Relaxed structures: Zr3N2

In Zr3N2, a fraction x of the N atoms was replaced by C. Every composition used one cell of 10 atoms with 4 of these sites, and the atoms and the lattice relaxed.

Zr3N2 (Immm), relaxed in PBEsol (our DFT code):
{"group": "Immm", "cell": {"a": 3.254, "b": 4.494, "c": 9.785}, "sites": [["N", "4j", 0, 0.5, 0.3363], ["Zr", "2a", 0, 0, 0], ["Zr", "4i", 0, 0, 0.3192]]}

Zr3N2 (Immm), relaxed in BEEF-vdW (VASP):
{"group": "Immm", "cell": {"a": 3.287, "b": 4.533, "c": 9.916}, "sites": [["N", "4j", 0, 0.5, 0.3363], ["Zr", "2a", 0, 0, 0], ["Zr", "4i", 0, 0, 0.3204]]}

Zr3N2 (Immm), relaxed in HSE06 (our DFT code):
{"group": "Immm", "cell": {"a": 3.267, "b": 4.479, "c": 9.878}, "sites": [["N", "4j", 0, 0.5, 0.3376], ["Zr", "2a", 0, 0, 0], ["Zr", "4i", 0, 0, 0.3185]]}

Zr3N2 (Immm), relaxed in HSE12s (our DFT code):
{"group": "Immm", "cell": {"a": 3.262, "b": 4.472, "c": 9.87}, "sites": [["N", "4j", 0, 0.5, 0.3375], ["Zr", "2a", 0, 0, 0], ["Zr", "4i", 0, 0, 0.3186]]}

Zr6CN3 (C2), relaxed in PBEsol (our DFT code):
{"group": "C2", "cell": {"a": 5.594, "b": 9.826, "c": 5.593, "beta": 108.58}, "sites": [["C", "2a", 0, 0.4143, 0], ["N", "2a", 0, 0.0852, 0], ["N", "2b", 0, 0.5847, 0.5], ["N", "2b", 0, 0.9146, 0.5], ["Zr", "4c", 0.249, 0.0693, 0.7491], ["Zr", "4c", 0.2492, 0.9315, 0.2508], ["Zr", "4c", 0.2494, 0.7499, 0.7497]]}

Zr6CN3 (C2), relaxed in HSE06 (our DFT code):
{"group": "C2", "cell": {"a": 5.6, "b": 9.906, "c": 5.6, "beta": 108.3}, "sites": [["C", "2b", 0, 0.9134, 0.5], ["N", "2a", 0, 0.0855, 0], ["N", "2a", 0, 0.4141, 0], ["N", "2b", 0, 0.5855, 0.5], ["Zr", "4c", 0.2494, 0.5677, 0.2493], ["Zr", "4c", 0.2495, 0.4328, 0.7506], ["Zr", "4c", 0.2499, 0.2503, 0.2502]]}

Zr3CN (Imm2), relaxed in r2SCAN (our DFT code):
{"group": "Imm2", "cell": {"a": 3.314, "b": 4.608, "c": 9.972}, "sites": [["C", "2b", 0, 0.5, 0.3351], ["N", "2b", 0, 0.5, 0.6663], ["Zr", "2a", 0, 0, 0.0002], ["Zr", "2a", 0, 0, 0.3174], ["Zr", "2a", 0, 0, 0.681]]}

Zr3CN (started in Imm2), relaxed in PBEsol (our DFT code):
{"group": "C2", "cell": {"a": 5.636, "b": 9.863, "c": 3.283, "beta": 125.61}, "sites": [["C", "2b", 0, 0.165, 0.5], ["N", "2b", 0, 0.8338, 0.5], ["Zr", "2a", 0, 0.3199, 0], ["Zr", "2a", 0, 0.682, 0], ["Zr", "2a", 0, 0.9994, 0]]}

Zr3CN (started in Imm2), relaxed in BEEF-vdW (VASP):
{"group": "C2", "cell": {"a": 5.69, "b": 9.966, "c": 3.318, "beta": 125.66}, "sites": [["C", "2b", 0, 0.1653, 0.5], ["N", "2b", 0, 0.8334, 0.5], ["Zr", "2a", 0, 0.0001, 0], ["Zr", "2a", 0, 0.3199, 0], ["Zr", "2a", 0, 0.6813, 0]]}

Zr3CN (started in Imm2), relaxed in HSE06 (our DFT code):
{"group": "C2", "cell": {"a": 5.648, "b": 9.938, "c": 3.297, "beta": 125.71}, "sites": [["C", "2b", 0, 0.1646, 0.5], ["N", "2b", 0, 0.834, 0.5], ["Zr", "2a", 0, 0.3183, 0], ["Zr", "2a", 0, 0.6832, 0], ["Zr", "2a", 0, 0.9999, 0]]}

Zr3CN (started in Imm2), relaxed in HSE12s (our DFT code):
{"group": "C2", "cell": {"a": 5.643, "b": 9.929, "c": 3.295, "beta": 125.71}, "sites": [["C", "2b", 0, 0.1646, 0.5], ["N", "2b", 0, 0.8339, 0.5], ["Zr", "2a", 0, 0.3183, 0], ["Zr", "2a", 0, 0.6833, 0], ["Zr", "2a", 0, 0.9999, 0]]}

Zr6C3N (C2), relaxed in PBEsol (our DFT code):
{"group": "C2", "cell": {"a": 5.677, "b": 9.892, "c": 5.676, "beta": 108.99}, "sites": [["C", "2a", 0, 0.0837, 0], ["C", "2a", 0, 0.4164, 0], ["C", "2b", 0, 0.5837, 0.5], ["N", "2b", 0, 0.9177, 0.5], ["Zr", "4c", 0.2486, 0.0698, 0.7488], ["Zr", "4c", 0.249, 0.7504, 0.7503], ["Zr", "4c", 0.2492, 0.9291, 0.251]]}

Zr6C3N (C2), relaxed in HSE06 (our DFT code):
{"group": "C2", "cell": {"a": 5.695, "b": 9.97, "c": 5.693, "beta": 108.91}, "sites": [["C", "2a", 0, 0.0844, 0], ["C", "2b", 0, 0.5843, 0.5], ["C", "2b", 0, 0.9157, 0.5], ["N", "2a", 0, 0.4173, 0], ["Zr", "4c", 0.2488, 0.5682, 0.2488], ["Zr", "4c", 0.2493, 0.4309, 0.7507], ["Zr", "4c", 0.2496, 0.2501, 0.2506]]}

Zr3C2 (Immm), relaxed in r2SCAN (our DFT code):
{"group": "Immm", "cell": {"a": 3.345, "b": 4.696, "c": 10.015}, "sites": [["C", "4i", 0, 0, 0.1673], ["Zr", "2b", 0, 0.5, 0.5], ["Zr", "4j", 0, 0.5, 0.1792]]}

Zr3C2 (Immm), relaxed in PBEsol (our DFT code):
{"group": "Immm", "cell": {"a": 3.314, "b": 4.656, "c": 9.912}, "sites": [["C", "4j", 0, 0.5, 0.3327], ["Zr", "2a", 0, 0, 0], ["Zr", "4i", 0, 0, 0.3218]]}

Zr3C2 (Immm), relaxed in BEEF-vdW (VASP):
{"group": "Immm", "cell": {"a": 3.345, "b": 4.699, "c": 9.994}, "sites": [["C", "4j", 0, 0.5, 0.3324], ["Zr", "2a", 0, 0, 0], ["Zr", "4i", 0, 0, 0.3219]]}

Zr3C2 (Immm), relaxed in HSE06 (our DFT code):
{"group": "Immm", "cell": {"a": 3.329, "b": 4.676, "c": 9.972}, "sites": [["C", "4j", 0, 0.5, 0.3329], ["Zr", "2a", 0, 0, 0], ["Zr", "4i", 0, 0, 0.3205]]}

Zr3C2 (Immm), relaxed in HSE12s (our DFT code):
{"group": "Immm", "cell": {"a": 3.326, "b": 4.674, "c": 9.975}, "sites": [["C", "4j", 0, 0.5, 0.333], ["Zr", "2a", 0, 0, 0], ["Zr", "4i", 0, 0, 0.3202]]}
